Relaxed structures: VB2

In VB2, one V atom in 8 was replaced by Gd or Lu. All runs used one cell of 24 atoms, in which the atoms and the lattice relaxed.

Gd substituting for V in VB2 (P6/mmm), 1 in 8, spin-polarized, relaxed in PBEsol (our DFT code):
{"group": "P6/mmm", "cell": {"a": 6.033, "c": 6.22}, "sites": [["B", "4h", "1/3", "2/3", 0.254], ["B", "12o", 0.1695, 0.339, 0.2626], ["Gd", "1a", 0, 0, 0], ["V", "1b", 0, 0, 0.5], ["V", "3f", 0, 0.5, 0], ["V", "3g", 0, 0.5, 0.5]]}

Gd substituting for V in VB2 (P6/mmm), 1 in 8, spin-polarized, relaxed in r2SCAN (our DFT code) (doubtful):
{"group": "P6/mmm", "cell": {"a": 6.039, "c": 6.334}, "sites": [["B", "4h", "1/3", "2/3", 0.2558], ["B", "12o", 0.1696, 0.3393, 0.2641], ["Gd", "1a", 0, 0, 0], ["V", "1b", 0, 0, 0.5], ["V", "3f", 0, 0.5, 0], ["V", "3g", 0, 0.5, 0.5]]}

Lu substituting for V in VB2 (P6/mmm), 1 in 8, relaxed in PBEsol (our DFT code):
{"group": "P6/mmm", "cell": {"a": 6.011, "c": 6.141}, "sites": [["B", "4h", "1/3", "2/3", 0.2526], ["B", "12o", 0.1687, 0.3374, 0.2586], ["Lu", "1a", 0, 0, 0], ["V", "1b", 0, 0, 0.5], ["V", "3f", 0, 0.5, 0], ["V", "3g", 0, 0.5, 0.5]]}

Lu substituting for V in VB2 (P6/mmm), 1 in 8, relaxed in r2SCAN (our DFT code):
{"group": "P6/mmm", "cell": {"a": 6.022, "c": 6.204}, "sites": [["B", "4h", "1/3", "2/3", 0.2527], ["B", "12o", 0.1688, 0.3375, 0.2588], ["Lu", "1a", 0, 0, 0], ["V", "1b", 0, 0, 0.5], ["V", "3f", 0, 0.5, 0], ["V", "3g", 0, 0.5, 0.5]]}

Lu substituting for V in VB2 (P6/mmm), 1 in 8, relaxed in TM (VASP):
{"group": "P6/mmm", "cell": {"a": 6.019, "c": 6.171}, "sites": [["B", "4h", "1/3", "2/3", 0.2525], ["B", "12o", 0.1687, 0.3374, 0.2585], ["Lu", "1a", 0, 0, 0], ["V", "1b", 0, 0, 0.5], ["V", "3f", 0, 0.5, 0], ["V", "3g", 0, 0.5, 0.5]]}

Lu substituting for V in VB2 (P6/mmm), 1 in 8, relaxed in HSE06 (our DFT code):
{"group": "P6/mmm", "cell": {"a": 6.005, "c": 6.147}, "sites": [["B", "4h", "1/3", "2/3", 0.2515], ["B", "12o", 0.169, 0.3379, 0.2597], ["Lu", "1a", 0, 0, 0], ["V", "1b", 0, 0, 0.5], ["V", "3f", 0, 0.5, 0], ["V", "3g", 0, 0.5, 0.5]]}
